Relaxed structures: BN

Biaxial strain was applied to BN in the (0001) plane. Positive strain is tensile. The atoms and the rest of the lattice relaxed, so that the only stress is the imposed one.

BN (P-6m2), -3% biaxial strain in the (0001) plane, relaxed in rev-vdW-DF2 (Quantum ESPRESSO):
{"group": "P-6m2", "cell": {"a": 2.436, "c": 6.483}, "sites": [["B", "1a", 0, 0, 0], ["B", "1d", "1/3", "2/3", 0.5], ["N", "1c", "1/3", "2/3", 0], ["N", "1f", "2/3", "1/3", 0.5]]}

BN (P-6m2), -3% biaxial strain in the (0001) plane, relaxed in LDA (GPAW):
{"group": "P-6m2", "cell": {"a": 2.414, "c": 6.388}, "sites": [["B", "1a", 0, 0, 0], ["B", "1d", "1/3", "2/3", 0.5], ["N", "1c", "1/3", "2/3", 0], ["N", "1f", "2/3", "1/3", 0.5]]}

BN (P-6m2), -1.5% biaxial strain in the (0001) plane, relaxed in rev-vdW-DF2 (Quantum ESPRESSO):
{"group": "P-6m2", "cell": {"a": 2.474, "c": 6.489}, "sites": [["B", "1a", 0, 0, 0], ["B", "1d", "1/3", "2/3", 0.5], ["N", "1c", "1/3", "2/3", 0], ["N", "1f", "2/3", "1/3", 0.5]]}

BN (P-6m2), -1.5% biaxial strain in the (0001) plane, relaxed in LDA (GPAW):
{"group": "P-6m2", "cell": {"a": 2.451, "c": 6.39}, "sites": [["B", "1a", 0, 0, 0], ["B", "1d", "1/3", "2/3", 0.5], ["N", "1c", "1/3", "2/3", 0], ["N", "1f", "2/3", "1/3", 0.5]]}

BN (P-6m2), +1.5% biaxial strain in the (0001) plane, relaxed in rev-vdW-DF2 (Quantum ESPRESSO):
{"group": "P-6m2", "cell": {"a": 2.549, "c": 6.495}, "sites": [["B", "1a", 0, 0, 0], ["B", "1d", "1/3", "2/3", 0.5], ["N", "1c", "1/3", "2/3", 0], ["N", "1f", "2/3", "1/3", 0.5]]}

BN (P-6m2), +1.5% biaxial strain in the (0001) plane, relaxed in LDA (GPAW):
{"group": "P-6m2", "cell": {"a": 2.526, "c": 6.384}, "sites": [["B", "1a", 0, 0, 0], ["B", "1d", "1/3", "2/3", 0.5], ["N", "1c", "1/3", "2/3", 0], ["N", "1f", "2/3", "1/3", 0.5]]}

BN (P-6m2), +3% biaxial strain in the (0001) plane, relaxed in rev-vdW-DF2 (Quantum ESPRESSO):
{"group": "P-6m2", "cell": {"a": 2.587, "c": 6.494}, "sites": [["B", "1a", 0, 0, 0], ["B", "1d", "1/3", "2/3", 0.5], ["N", "1c", "1/3", "2/3", 0], ["N", "1f", "2/3", "1/3", 0.5]]}

BN (P-6m2), +3% biaxial strain in the (0001) plane, other dimensions held, relaxed in rev-vdW-DF2 (Quantum ESPRESSO):
{"group": "P-6m2", "cell": {"a": 2.587, "c": 6.493}, "sites": [["B", "1a", 0, 0, 0], ["B", "1d", "1/3", "2/3", 0.5], ["N", "1c", "1/3", "2/3", 0], ["N", "1f", "2/3", "1/3", 0.5]]}

BN (P-6m2), +3% biaxial strain in the (0001) plane, other dimensions held, relaxed in LDA (GPAW):
{"group": "P-6m2", "cell": {"a": 2.563, "c": 6.388}, "sites": [["B", "1a", 0, 0, 0], ["B", "1d", "1/3", "2/3", 0.5], ["N", "1c", "1/3", "2/3", 0], ["N", "1f", "2/3", "1/3", 0.5]]}
